Relaxed structures: Zn3STe2

The amount of Bi in Zn3STe2 was varied, by putting it in place of one Te atom (site 2 of 2) in cells of 24 and 12 atoms. In each cell the atoms and the lattice relaxed.

Bi substituting for Te (site 2 of 2) in Zn3STe2 (P3m1), 12.5% Bi, spin-polarized, relaxed in PBEsol (GPAW):
{"group": "P3m1", "cell": {"a": 8.214, "c": 10.223}, "sites": [["Bi", "1a", 0, 0, 0.4171], ["S", "1b", "1/3", "2/3", 0.087], ["S", "3d", 0.3357, 0.1679, 0.0788], ["Te", "1c", "2/3", "1/3", 0.7594], ["Te", "3d", 0.1678, 0.3356, 0.7654], ["Te", "3d", 0.5009, 0.0018, 0.4095], ["Zn", "1a", 0, 0, 0.6725], ["Zn", "1b", "1/3", "2/3", 0.3134], ["Zn", "1c", "2/3", "1/3", 0.0161], ["Zn", "3d", 0.001, 0.5005, 0.665], ["Zn", "3d", 0.1681, 0.3361, 0.0216], ["Zn", "3d", 0.3325, 0.1662, 0.3044]]}

Bi substituting for Te (site 2 of 2) in Zn3STe2 (P3m1), 25% Bi, relaxed in PBEsol (GPAW):
12
Lattice="4.0867 0 0 -2.0434 3.5392 0 0 0 20.7438" pbc="T T T"
Zn 0 0 0.084
S 0 2.359 0.718
Zn 0 2.359 3.013
Bi 2.043 1.18 4.36
Zn 2.043 1.18 7.037
Te 0 0 8.054
Zn 0 0 10.672
S 0 2.359 11.306
Zn 0 2.359 13.612
Te 2.043 1.18 14.624
Zn 2.043 1.18 17.212
Te 0 0 18.213
